Computed properties of V2NbSe4Te2 (P-6m2)

This crystal was derived from W2MoSe4Te2 (P-6m2) by replacing W by V, then replacing Mo by Nb.

We optimised the atoms and lattice with plane-wave rev-vdW-DF2 in VASP, keeping the symmetry. We then ran mBEEF (VASP) and LDA (GPAW) on the result. For comparison we relaxed it with r2SCAN+rVV10 (VASP).

Computing times, on virtual CPUs of a shared Intel Xeon server
Method | k-points | One run
rev-vdW-DF2 (VASP) | 11×11×2 | not given
LDA (GPAW) | 11×11×2 | 2.8 min on 4 CPUs
r2SCAN+rVV10 (VASP) | 11×11×2 | not given
mBEEF (VASP) | 11×11×2 | not given
PBEsol+DMFT (w2dynamics) | 12×12×2 | not given
One run is the wall time to compute the 9-atom cell from scratch, at fixed geometry with those k-points, plus any analysis of its bands, orbitals and charges, which differs between methods. DMFT's k-points and times are for primitive cells, which can have fewer atoms, and one run covers its bands and all the iterations of its loop.

mBEEF is a meta-GGA that was fitted to molecules, solids and adsorption together. The density of states is a broadened average over interpolated bands, and can be 20% or more from the value at the Fermi level itself. The spins were started parallel, and another order may lie lower. A review of the runs doubts the spin moment per atom and density of states from LDA (GPAW), as the smearing may have much effect on the result.

Formation energy (eV/atom): rev-vdW-DF2 gives −0.572
Spin moment per atom (μB): rev-vdW-DF2 gives 0.26, r2SCAN+rVV10 gives 0.34, mBEEF gives 0.33, LDA gives 0.11
Volume per atom (Å³): rev-vdW-DF2 gives 22.67
Density of states at E_F (states/eV per atom): rev-vdW-DF2 gives 0.80, r2SCAN+rVV10 gives 0.36, mBEEF gives 0.38, LDA gives 1.12

It has no band gap in rev-vdW-DF2, and the states at the Fermi level are mainly V d, Nb d and Te p. The hybrid HSE06 in the program VASP has no result, as it failed a test of convergence. Dynamical mean-field theory (PBEsol+DMFT in w2dynamics; U = 3 eV and J = 0.48 eV on Nb d; U = 4.9 eV and J = 0.64 eV on V d; a static U of 3 eV on Se p and 2 eV on Te p) describes the paramagnet at 600 K. Such results depend on U and J, and some true Mott insulators stay metals. The paramagnet is a metal whose quasiparticles are damped, so its mass enhancement is rough. It has a mass enhancement of 1.4 and no large unscreened d moment.

The crystal is hexagonal (P-6m2). Its primitive cell in fractional coordinates:
a, b, c = 3.399, 3.399, 20.387 Å; α, β, γ = 90°, 90°, 120°
Se 0.3333 0.6667 0.2574
Se 0.3333 0.6667 0.7426
Se 0.3333 0.6667 0.4116
Se 0.3333 0.6667 0.5884
Nb 0.3333 0.6667 0
Te 0 0 0.0979
Te 0 0 0.9021
V 0 0 0.3348
V 0 0 0.6652